MnFe4Co2 (Fmm2)

The starting structure is that of Fe (Im-3m), with 2/7 of the Fe replaced by Co and 1/7 of the Fe replaced by Mn in one ordered arrangement.

How was it computed?
Structure relaxed by PBE in the program Quantum ESPRESSO. Also run on that structure: PBEsol (VASP). Relaxed separately: the machine-learned potential MACE-MPA-0.

Computing times, on virtual CPUs of a shared server
Method | k-points | One run
PBE (Quantum ESPRESSO) | 15×15×15 | 14 min on 16 CPUs
PBEsol (VASP) | 15×15×15 | not given
MACE-MPA-0 | n/a | under 1 s on 1 CPU
One run is the wall time to compute the 7-atom cell from scratch, at fixed geometry with those k-points, plus any analysis of its bands, orbitals and charges, which differs between methods.

The density of states is a broadened average over interpolated bands, and can be 20% or more from the value at the Fermi level itself. The formation energy's elemental references include antiferromagnetic fcc Mn. The spins were started parallel, and another order may lie lower. The k-mesh alone can make changes of about 3% in the density of states, so its trend here is hardly resolved.

Where are the atoms?
Orthorhombic, Fmm2 (No. 42), with a = 2.817 Å, b = 4.026 Å, c = 28.108 Å
Mn 4a (0, 0, 0.8571)
Fe 4a (0, 0, 0.5714), 4a (0, 0, 0.7143), 4a (0, 0, 0.2863), 4a (0, 0, 0.4283)
Co 4a (0, 0, 0.9999), 4a (0, 0, 0.1427)

What does the calculation predict?
Formation energy (eV/atom): PBE gives 0.018, MACE-MPA-0 gives 0.020
Spin moment per atom (μB): PBE gives 2.02, PBEsol gives 2.00
Volume per atom (Å³): PBE gives 11.38, MACE-MPA-0 gives 11.56
Bulk modulus (GPa): MACE-MPA-0 gives 175
Density of states at E_F (states/eV per atom): PBE gives 0.97, PBEsol gives 1.05

It has no band gap in PBE, and the states at the Fermi level are mainly Fe d, Mn d and Co d.

What is known of its stability?
At 0 K, MACE-MPA-0 finds no imaginary vibration at the zone centre.